Crystal record: Cs2KIrH6 (Fm-3m)

The starting structure is a calculated one from the Alexandria database (agm004939052).

How was it computed?
Structure relaxed by r2SCAN in our DFT code. Also run on that structure: r2SCAN+SOC (VASP). Relaxed separately: the hybrid HSE06 (our DFT code) and PBEsol (VASP).

Computing times, on virtual CPUs of a shared AMD EPYC server
Method | k-points | One run
r2SCAN (our DFT code) | 6×6×6 | 21 s on 1 CPU
r2SCAN (VASP) | 6×6×6 | not given
PBEsol (VASP) | 6×6×6 | not given
r2SCAN+rVV10 (our DFT code) | 6×6×6 | 15 s on 1 CPU
r2SCAN+SOC (VASP) | 6×6×6 | not given
LMBJ (VASP) | 6×6×6 | not given
DD-RSH-CAM (VASP) | 3×3×3 | not given
HSE06 (our DFT code) | 6×6×6 | 32 s on 4 CPUs
RPA@r2SCAN (VASP) | n/a | not given
One run is the wall time to compute the 10-atom cell from scratch, at fixed geometry with those k-points, plus any analysis of its bands, orbitals and charges, which differs between methods. One run of DD-RSH-CAM (VASP) leaves out the run for its permittivity. The RPA's time for a cell covers about twenty starts of its program, on the primitive cell and several k-meshes, which count as one run.

Where are the atoms?
The crystal is cubic (Fm-3m). Its primitive cell in extended XYZ format, in Å:
10
Lattice="0 4.4204 4.4204 4.4204 0 4.4204 4.4204 4.4204 0" pbc="T T T"
H 2.734 4.42 4.42
H 6.107 4.42 4.42
H 4.42 2.734 4.42
H 4.42 6.107 4.42
H 4.42 4.42 2.734
H 4.42 4.42 6.107
K 0 0 0
Cs 2.21 2.21 2.21
Cs 6.631 6.631 6.631
Ir 4.42 4.42 4.42

K has 6 H at 2.73 Å.

What does the calculation predict?
Property | r2SCAN | HSE06 | PBEsol | r2SCAN+SOC
Band gap (eV) | 3.03 | 3.92 | 2.60 | 2.67
Formation energy (eV/atom) | −0.443 | −0.413 | −0.388 | n/a
Volume per atom (Å³) | 17.27 | 17.42 | 16.71 | n/a
Bulk modulus (GPa) | n/a | 23 | 25 | n/a
Harmonic-mean electron mass (m_e) | 0.817 | 0.794 | 0.827 | 0.831
Harmonic-mean hole mass (m_e) | n/a | n/a | n/a | 8.39
Shear modulus (GPa) | n/a | 12 | 13 | n/a
Debye temperature from elasticity (K) | n/a | 203 | 208 | n/a

In r2SCAN the gap is indirect; the valence edge is mainly Ir d. The hybrid DD-RSH-CAM in the program VASP disagrees on the band gap, giving 5.77 eV.

What is known of its stability?
At 0 K, r2SCAN finds no imaginary vibration at the zone centre. The RPA's numerical error is about 5 meV per atom in a crystal with a clear gap and 15 in one without, or at times three times that, so it doesn't resolve smaller differences. In RPA@r2SCAN (VASP), at the r2SCAN geometry, this crystal's formation energy from the elements is −0.378 eV/atom.